BaSrMoWO8 (I-4)

BaSrMoWO8 was derived from BaCaW2O8 (I-4; itself made from CaWO4 by substitution) by replacing 50% of the W by Mo in an ordered pattern, then replacing Ca by Sr.

Method
Structure relaxed by PBEsol in the program GPAW. Also run on that structure: the hybrid HSE06 (VASP) and r2SCAN (VASP). Relaxed separately: the machine-learned potential PET-OMAD-S.

Computing times, on virtual CPUs of a shared server
Method | k-points | One run
PBEsol (GPAW) | 5×5×5 | 4.5 min on 4 CPUs
r2SCAN (VASP) | 5×5×5 | not given
HSE06 (VASP) | 3×3×3 | not given
PET-OMAD-S | n/a | under 1 s on 1 CPU
One run is the wall time to compute the 12-atom cell from scratch, at fixed geometry with those k-points, plus any analysis of its bands, orbitals and charges, which differs between methods.

Spin-orbit coupling is left out of the properties listed below, though the crystal holds W.

Structure
data_BaSrMoWO8
_symmetry_space_group_name_H-M 'I-4'
_symmetry_Int_Tables_number 82
_cell_length_a 5.505
_cell_length_b 5.505
_cell_length_c 12.233
_cell_angle_alpha 90
_cell_angle_beta 90
_cell_angle_gamma 90
loop_
_atom_site_label
_atom_site_fract_x
_atom_site_fract_y
_atom_site_fract_z
O1 0.1227 0.762 0.0823
O2 0.3579 0.2281 0.1713
Sr1 0 0.5 0.25
Ba1 0 0 0.5
Mo1 0.5 0 0.25
W1 0 0 0

Ba has 8 O at 2.69 to 2.72 Å; Sr has 8 O at 2.60 to 2.66 Å; Mo has 4 O at 1.77 Å.

Stability
At 0 K, PET-OMAD-S finds no imaginary vibration in a supercell of 48 atoms.

Properties
Band gap (eV): PBEsol gives 3.95, HSE06 gives 5.52, r2SCAN gives 4.43
Formation energy (eV/atom): PBEsol gives −2.636
Volume per atom (Å³): PBEsol gives 15.45, PET-OMAD-S gives 15.45
Bulk modulus (GPa): PET-OMAD-S gives 64
Harmonic-mean electron mass (m_e): PBEsol gives 2.225, r2SCAN gives 2.422
Harmonic-mean hole mass (m_e): PBEsol gives 2.74, r2SCAN gives 2.77

In PBEsol the gap is indirect; the valence edge is mainly O p; the conduction edge is mainly Mo d. BLYP in the program VASP disagrees on the volume per atom, giving 16.89 Å³.